Relaxed structures: RbCs4Cl3Br2

In RbCs4Cl3Br2, every Cl atom was replaced by F or I. Each began in the structure of RbCs4Cl3Br2, and the atoms and the lattice relaxed within its symmetry.

RbCs4Cl3Br2 (P4/mmm), relaxed in PBE (Quantum ESPRESSO):
{"group": "P4/mmm", "cell": {"a": 4.235, "c": 21.26}, "sites": [["Br", "2h", 0.5, 0.5, 0.2966], ["Cl", "1d", 0.5, 0.5, 0.5], ["Cl", "2h", 0.5, 0.5, 0.0926], ["Cs", "2g", 0, 0, 0.1914], ["Cs", "2g", 0, 0, 0.4018], ["Rb", "1a", 0, 0, 0]]}

RbCs4Cl3Br2 (P4/mmm), relaxed in PBEsol (VASP):
{"group": "P4/mmm", "cell": {"a": 4.103, "c": 20.617}, "sites": [["Br", "2h", 0.5, 0.5, 0.2965], ["Cl", "1d", 0.5, 0.5, 0.5], ["Cl", "2h", 0.5, 0.5, 0.0922], ["Cs", "2g", 0, 0, 0.1909], ["Cs", "2g", 0, 0, 0.4021], ["Rb", "1a", 0, 0, 0]]}

RbCs4F3Br2 (P4/mmm), unstable to distortion according to a learned potential, relaxed in PBEsol (VASP):
{"group": "P4/mmm", "cell": {"a": 3.782, "c": 19.67}, "sites": [["Br", "2h", 0.5, 0.5, 0.2926], ["Cs", "2g", 0, 0, 0.1752], ["Cs", "2g", 0, 0, 0.4099], ["F", "1d", 0.5, 0.5, 0.5], ["F", "2h", 0.5, 0.5, 0.0866], ["Rb", "1a", 0, 0, 0]]}

RbCs4I3Br2 (P4/mmm), relaxed in PBEsol (VASP):
{"group": "P4/mmm", "cell": {"a": 4.374, "c": 21.918}, "sites": [["Br", "2h", 0.5, 0.5, 0.2996], ["Cs", "2g", 0, 0, 0.2047], ["Cs", "2g", 0, 0, 0.3944], ["I", "1d", 0.5, 0.5, 0.5], ["I", "2h", 0.5, 0.5, 0.0985], ["Rb", "1a", 0, 0, 0]]}
